Relaxed structures: Cs3As

One point defect at a time was put into Cs3As: As vacancy; Cs vacancy (next to 3 As and 9 Cs); Cs vacancy (next to 4 As and 8 Cs). The perfect cell has 24 atoms. Its lattice was held, and the atoms relaxed.

A neutral As vacancy in Cs3As (P63cm), 24-atom cell, relaxed in r2SCAN:
23
Lattice="10.8479 0 0 -5.424 9.3946 0 0 0 11.2529" pbc="T T T"
As 7.334 0 0.883
As 1.769 3.035 0.911
As -3.655 6.36 0.911
Cs 5.421 3.142 1.258
Cs -0.003 6.253 1.258
Cs 3.136 0 2.709
Cs -1.557 2.783 2.746
Cs 3.867 6.612 2.746
Cs 7.041 0 4.49
Cs 1.864 3.682 4.568
Cs 7.288 5.713 4.568
Cs 0.029 0 5.804
As -1.751 3.052 6.557
As 3.673 6.342 6.557
Cs 5.409 3.122 6.845
Cs -0.015 6.273 6.845
Cs 7.779 0 8.407
Cs 1.539 3.048 8.509
Cs 6.963 6.347 8.509
Cs 8.804 3.406 10.312
Cs 3.38 5.989 10.312
Cs 4.058 0 10.369
Cs 0.015 0 11.237

A neutral As vacancy in Cs3As (P63cm), 24-atom cell, relaxed in PBEsol:
23
Lattice="10.6422 0 0 -5.3211 9.2164 0 0 0 11.0702" pbc="T T T"
Cs 0.012 0 0.025
As 7.183 0 0.864
As 1.74 2.981 0.893
As -3.582 6.235 0.893
Cs 5.319 3.084 1.248
Cs -0.002 6.132 1.248
Cs 3.067 0 2.657
Cs -1.513 2.712 2.694
Cs 3.808 6.505 2.694
Cs 6.912 0 4.409
Cs 1.826 3.612 4.488
Cs 7.147 5.604 4.488
Cs 0.042 0 5.764
As -1.722 3.004 6.438
As 3.6 6.212 6.438
Cs 5.301 3.05 6.722
Cs -0.02 6.166 6.722
Cs 7.668 0 8.275
Cs 1.496 2.982 8.377
Cs 6.817 6.235 8.377
Cs 8.625 3.347 10.141
Cs 3.304 5.87 10.141
Cs 3.986 0 10.178

A neutral As vacancy in Cs3As (P63cm), 24-atom cell, relaxed in r2SCAN+rVV10:
23
Lattice="10.6507 0 0 -5.3253 9.2238 0 0 0 11.0977" pbc="T T T"
As 7.21 0 0.897
As 1.734 2.958 0.91
As -3.591 6.266 0.91
Cs 5.329 3.091 1.255
Cs 0.004 6.133 1.255
Cs 3.142 0 2.695
Cs -1.556 2.756 2.715
Cs 3.769 6.468 2.715
Cs 6.891 0 4.469
Cs 1.814 3.597 4.527
Cs 7.139 5.627 4.527
Cs 0.039 0 5.584
As -1.712 2.984 6.472
As 3.614 6.24 6.472
Cs 5.295 3.043 6.764
Cs -0.03 6.181 6.764
Cs 7.614 0 8.3
Cs 1.532 2.994 8.38
Cs 6.858 6.23 8.38
Cs 3.971 0 10.223
Cs 8.658 3.346 10.18
Cs 3.333 5.878 10.18
Cs 0.013 0 10.981

A neutral Cs vacancy (next to 3 As and 9 Cs) in Cs3As (P63cm), 24-atom cell, relaxed in r2SCAN:
{"group": "P3", "cell": {"a": 10.848, "c": 11.253}, "sites": [["As", "3d", 0.0076, 0.3332, 0.5769], ["As", "3d", 0.0216, 0.6881, 0.0766], ["Cs", "1a", 0, 0, 0.1339], ["Cs", "1a", 0, 0, 0.6757], ["Cs", "1b", "1/3", "2/3", 0.0173], ["Cs", "1b", "1/3", "2/3", 0.4794], ["Cs", "1c", "2/3", "1/3", 0.5759], ["Cs", "3d", 0.047, 0.6604, 0.7424], ["Cs", "3d", 0.2854, 0.2792, 0.4107], ["Cs", "3d", 0.3548, 0.0582, 0.9146], ["Cs", "3d", 0.3909, 0.02, 0.2391]]}

A neutral Cs vacancy (next to 3 As and 9 Cs) in Cs3As (P63cm), 24-atom cell, relaxed in PBEsol:
{"group": "P3", "cell": {"a": 10.642, "c": 11.07}, "sites": [["As", "3d", 0.3329, 0.3132, 0.0767], ["As", "3d", 0.3334, 0.0078, 0.577], ["Cs", "1a", 0, 0, 0.0231], ["Cs", "1a", 0, 0, 0.4817], ["Cs", "1b", "1/3", "2/3", 0.5757], ["Cs", "1c", "2/3", "1/3", 0.1265], ["Cs", "1c", "2/3", "1/3", 0.6736], ["Cs", "3d", 0.0053, 0.7214, 0.7426], ["Cs", "3d", 0.0238, 0.3929, 0.9143], ["Cs", "3d", 0.0576, 0.354, 0.2395], ["Cs", "3d", 0.3888, 0.3391, 0.4107]]}

A neutral Cs vacancy (next to 3 As and 9 Cs) in Cs3As (P63cm), 24-atom cell, relaxed in r2SCAN+rVV10:
{"group": "P3", "cell": {"a": 10.651, "c": 11.098}, "sites": [["As", "3d", 0.3334, 0.3088, 0.0767], ["As", "3d", 0.3335, 0.009, 0.5768], ["Cs", "1a", 0, 0, 0.0015], ["Cs", "1a", 0, 0, 0.47], ["Cs", "1b", "1/3", "2/3", 0.5757], ["Cs", "1c", "2/3", "1/3", 0.1512], ["Cs", "1c", "2/3", "1/3", 0.6842], ["Cs", "3d", 0.0095, 0.7191, 0.7417], ["Cs", "3d", 0.0164, 0.3886, 0.9148], ["Cs", "3d", 0.0554, 0.3498, 0.2386], ["Cs", "3d", 0.386, 0.3423, 0.4116]]}

A neutral Cs vacancy (next to 4 As and 8 Cs) in Cs3As (P63cm), 24-atom cell, relaxed in r2SCAN:
23
Lattice="10.8479 0 0 -5.424 9.3946 0 0 0 11.2529" pbc="T T T"
Cs 0.273 0 0.623
As 7.456 0 0.749
As 1.703 3.355 0.756
As 7.127 6.04 0.756
Cs 5.294 2.965 1.483
Cs -0.13 6.429 1.483
Cs 9.156 2.887 2.677
Cs 3.732 6.508 2.677
Cs 6.602 0 4.488
Cs 2.118 3.202 4.497
Cs -3.306 6.193 4.497
Cs 0.015 0 5.625
As -1.789 3.104 6.354
As 3.635 6.291 6.354
As 3.594 0 6.762
Cs 5.469 3.2 7.072
Cs 0.045 6.195 7.072
Cs 7.633 0 8.273
Cs 1.617 2.756 8.348
Cs -3.807 6.638 8.348
Cs 8.913 3.336 10.187
Cs 3.489 6.058 10.187
Cs 3.95 0 10.55

A neutral Cs vacancy (next to 4 As and 8 Cs) in Cs3As (P63cm), 24-atom cell, relaxed in PBEsol:
23
Lattice="10.6422 0 0 -5.3211 9.2164 0 0 0 11.0702" pbc="T T T"
Cs 0.271 0 0.588
As 7.316 0 0.745
As 1.658 3.291 0.751
As 6.979 5.926 0.751
Cs 5.184 2.914 1.435
Cs -0.137 6.303 1.435
Cs 8.987 2.805 2.638
Cs 3.666 6.412 2.638
Cs 6.468 0 4.423
Cs 2.066 3.176 4.429
Cs -3.255 6.041 4.429
Cs 0.033 0 5.533
As -1.744 3.036 6.263
As 3.577 6.18 6.263
As 3.528 0 6.665
Cs 5.368 3.136 6.942
Cs 0.047 6.08 6.942
Cs 7.526 0 8.143
Cs 1.574 2.684 8.22
Cs -3.747 6.532 8.22
Cs 8.735 3.293 10.028
Cs 3.413 5.923 10.028
Cs 3.898 0 10.365

A neutral Cs vacancy (next to 4 As and 8 Cs) in Cs3As (P63cm), 24-atom cell, relaxed in r2SCAN+rVV10:
23
Lattice="10.6507 0 0 -5.3253 9.2238 0 0 0 11.0977" pbc="T T T"
Cs 0.27 0 0.519
As 7.318 0 0.725
As 1.667 3.298 0.74
As 6.993 5.926 0.74
Cs 5.176 2.868 1.603
Cs -0.15 6.356 1.603
Cs 9.005 2.827 2.615
Cs 3.68 6.397 2.615
Cs 6.527 0 4.447
Cs 2.085 3.185 4.449
Cs -3.241 6.038 4.449
Cs 0.025 0 5.371
As -1.756 3.044 6.252
As 3.569 6.18 6.252
As 3.509 0 6.596
Cs 5.36 3.125 7.09
Cs 0.035 6.099 7.09
Cs 7.557 0 8.144
Cs 1.556 2.684 8.21
Cs -3.77 6.54 8.21
Cs 8.742 3.3 10.033
Cs 3.416 5.923 10.033
Cs 3.895 0 10.382
